NiRuCl6 (C2)

The starting structure is that of IrCl3 (C2/m), with Ir replaced by equal parts of Ni and Ru in one ordered arrangement.

PBE+D3(BJ): plane-wave DFT (VASP), gave the structure
r2SCAN: meta-GGA DFT (VASP), at the PBE+D3(BJ) geometry

Computing times, on virtual CPUs of a shared server
Method | k-points | One run
PBE+D3(BJ) (VASP) | 8×8×7 | 4.1 min on 8 CPUs
r2SCAN (VASP) | 8×8×7 | 20 min on 16 CPUs
One run is the wall time to compute the 8-atom cell from scratch, at fixed geometry with those k-points, plus any analysis of its bands, orbitals and charges, which differs between methods.

The density of states is a broadened average over interpolated bands, and can be 20% or more from the value at the Fermi level itself. PBE+D3(BJ) often misses the gap of magnetic compounds like this one. Bulk NiRuCl6 was computed with one antiparallel order, which can lower its symmetry. At its relaxed geometry under PBE+D3(BJ), the parallel order ends about 125 meV per magnetic atom higher, and no other order was tried.

data_NiRuCl6
_symmetry_space_group_name_H-M 'C2'
_symmetry_Int_Tables_number 5
_cell_length_a 5.962
_cell_length_b 10.325
_cell_length_c 5.964
_cell_angle_alpha 90
_cell_angle_beta 108.95
_cell_angle_gamma 90
loop_
_atom_site_label
_atom_site_fract_x
_atom_site_fract_y
_atom_site_fract_z
Cl1 0.2513 0.3256 0.2309
Cl2 0.2246 0.999 0.2334
Cl3 0.2484 0.6755 0.2314
Ni1 0 0.1665 0
Ru1 0 0.8334 0

Formation energy (eV/atom): PBE+D3(BJ) gives −0.661
Volume per atom (Å³): PBE+D3(BJ) gives 21.70
Density of states at E_F (states/eV per atom): PBE+D3(BJ) gives 0.54, r2SCAN gives 0.28

It has no band gap in PBE+D3(BJ), and the states at the Fermi level are mainly Ru d. Local-orbital LDA in the program SIESTA disagrees on the volume per atom, giving 19.77 Å³.